Relaxed structures: Hf3Ru3As2P

In Hf3Ru3As2P, one As atom in 6 (next to 3 Hf and 6 Ru) was replaced by Si, Sb or Pb. All runs used one cell of 27 atoms, in which the atoms and the lattice relaxed.

Hf3Ru3As2P (P3), relaxed in PBEsol (Quantum ESPRESSO):
{"group": "P3", "cell": {"a": 6.448, "c": 3.866}, "sites": [["As", "1b", "1/3", "2/3", 0.0007], ["As", "1c", "2/3", "1/3", 0.4993], ["Hf", "3d", 0.0827, 0.761, 0.5005], ["P", "1a", 0, 0, 0.0007], ["Ru", "3d", 0.4112, 0.0898, 0.9993]]}

Si substituting for As (next to 3 Hf and 6 Ru) in Hf3Ru3As2P (P3), 1 in 6, relaxed in PBEsol (Quantum ESPRESSO):
{"group": "R3", "cell": {"a": 11.191, "c": 11.488}, "sites": [["As", "3a", 0, 0, 0.4982], ["As", "3a", 0, 0, 0.8358], ["As", "9b", 0.0003, 0.6669, 0.333], ["Hf", "9b", 0.1869, 0.3857, 0.5], ["Hf", "9b", 0.1872, 0.386, 0.1661], ["Hf", "9b", 0.1876, 0.3867, 0.8331], ["P", "9b", 0.0002, 0.3335, 0.9997], ["Ru", "9b", 0.0768, 0.1643, 0.33], ["Ru", "9b", 0.0771, 0.1662, 0.6671], ["Ru", "9b", 0.0771, 0.1647, 0.004], ["Si", "3a", 0, 0, 0.1669]]}

Sb substituting for As (next to 3 Hf and 6 Ru) in Hf3Ru3As2P (P3), 1 in 6, relaxed in PBEsol (Quantum ESPRESSO):
{"group": "R3", "cell": {"a": 11.193, "c": 11.755}, "sites": [["As", "3a", 0, 0, 0.5021], ["As", "3a", 0, 0, 0.8325], ["As", "9b", 0.001, 0.6672, 0.332], ["Hf", "9b", 0.1818, 0.3751, 0.8312], ["Hf", "9b", 0.1855, 0.3824, 0.1654], ["Hf", "9b", 0.1873, 0.385, 0.5004], ["P", "9b", 0.0013, 0.3339, 0.3322], ["Ru", "9b", 0.0769, 0.1659, 0.6668], ["Ru", "9b", 0.0785, 0.1693, 0.9957], ["Ru", "9b", 0.0789, 0.1698, 0.3418], ["Sb", "3a", 0, 0, 0.1692]]}

Pb substituting for As (next to 3 Hf and 6 Ru) in Hf3Ru3As2P (P3), 1 in 6, relaxed in PBEsol (Quantum ESPRESSO):
{"group": "R3", "cell": {"a": 11.205, "c": 11.818}, "sites": [["As", "3a", 0, 0, 0.1663], ["As", "3a", 0, 0, 0.8383], ["As", "9b", 0.0011, 0.6676, 0.6635], ["Hf", "9b", 0.1802, 0.3723, 0.1625], ["Hf", "9b", 0.1845, 0.3804, 0.4971], ["Hf", "9b", 0.1871, 0.3846, 0.833], ["P", "9b", 0.0019, 0.3339, 0.6638], ["Pb", "3a", 0, 0, 0.5051], ["Ru", "9b", 0.077, 0.166, 0.0018], ["Ru", "9b", 0.0785, 0.1706, 0.3267], ["Ru", "9b", 0.0794, 0.1712, 0.6818]]}
